Computed properties of CaSnSeO6 (P312)

CaSnSeO6 was built from CaGeSeO6 (P312) by replacing Ge by Sn.

How was it computed?
Our DFT code relaxed the cell in r2SCAN, with our DFT code's soft PAW datasets, plane waves to 500 eV, Gaussian smearing of 0.02 eV. That geometry also served for G0W0@PBE (VASP). A copy was also relaxed with PBEsol (our DFT code).

Computing times, on virtual CPUs of a shared AMD EPYC server
Method | k-points | One run
r2SCAN (our DFT code) | 7×7×5 | 43 s on 1 CPU
PBEsol (our DFT code) | 7×7×5 | 24 s on 1 CPU
r2SCAN+rVV10 (our DFT code) | 7×7×5 | 18 s on 1 CPU
HSE06 (our DFT code) | 4×4×3 | 60 s on 1 CPU
HISS+SOC (our DFT code) | 4×4×3 | 3 min on 2 CPUs
G0W0@PBE (VASP) | 4×4×4 | not given
evGW0@PBEsol (VASP) | 4×4×3 | not given
RPA@r2SCAN (VASP) | n/a | not given
G0W0+BSE (VASP) | 7×7×6 | not given
One run is the wall time to compute the 9-atom cell from scratch, at fixed geometry with those k-points, plus any analysis of its bands, orbitals and charges, which differs between methods. Semilocal runs correct the energies, forces and stresses of HSE06 (our DFT code) and HISS+SOC (our DFT code) for a coarse k-mesh, and a single run's time leaves them out. The time of a method with +BSE in its name includes its semilocal bands and screening, but not the run whose gap it borrows. The RPA's time for a cell covers about twenty starts of its program, on the primitive cell and several k-meshes, which count as one run.

The G0W0@PBE gap is rough, as its basis and k-mesh aren't fully converged.

Where are the atoms?
{"space_group": "P312 (No. 149)", "abc_angstrom": [5.119, 5.119, 5.001], "angles": [90, 90, 120], "sites": [["O", "6l", 0.6484, 0.0359, 0.2905], ["Ca", "1a", 0, 0, 0], ["Sn", "1d", 0.3333, 0.6667, 0.5], ["Se", "1f", 0.6667, 0.3333, 0.5]]}

Ca has 6 O at 2.39 Å; Sn has 6 O at 2.05 Å; Se has 6 O at 1.81 Å.

What is known of its stability?
At 0 K, r2SCAN finds no imaginary vibration at the zone centre. The RPA's numerical error is about 5 meV per atom in a crystal with a clear gap and 15 in one without, or at times three times that, so it doesn't resolve smaller differences. In RPA@r2SCAN (VASP), at the r2SCAN geometry, this crystal's formation energy from the elements is −1.745 eV/atom.

What does the calculation predict?
Property | r2SCAN | G0W0@PBE | PBEsol
Band gap (eV) | 3.00 | 4.57 | 2.33
Formation energy (eV/atom) | −1.681 | n/a | −1.625
Volume per atom (Å³) | 12.61 | n/a | 12.60
Mean static permittivity | 9.9 | n/a | 10.8
Bulk modulus (GPa) | n/a | n/a | 108
Harmonic-mean electron mass (m_e) | 0.482 | n/a | 0.463

In r2SCAN the gap is indirect; the valence edge is mainly O p. The self-consistent evGW0@PBEsol in the program VASP gives a band gap of 4.94 eV. SOGGA11 in the program VASP disagrees on the harmonic-mean electron mass, giving 0.735 m_e. Excitons were added by the Bethe-Salpeter equation (G0W0+BSE, in VASP), on r2SCAN bands moved rigidly to the gap of G0W0@PBE. In tests, such excitons' binding energies lay 10 to 90% above those of published calculations. The ions are held still. In a polar crystal their screening weakens the real binding, at times severalfold if it is well under 1 eV. The equation's k-mesh and limited bands can put its refractive index 5% off, or 10% near the absorption edge. Too narrow a borrowed gap puts the excitons too low by as much, and an index too high. In G0W0+BSE, the lowest direct exciton's binding energy is 1.33 eV, the lowest bright exciton's energy is 4.21 eV and the mean refractive index at 589 nm is 1.89. The binding energy counts from the smallest direct gap, and that exciton is dark or weak.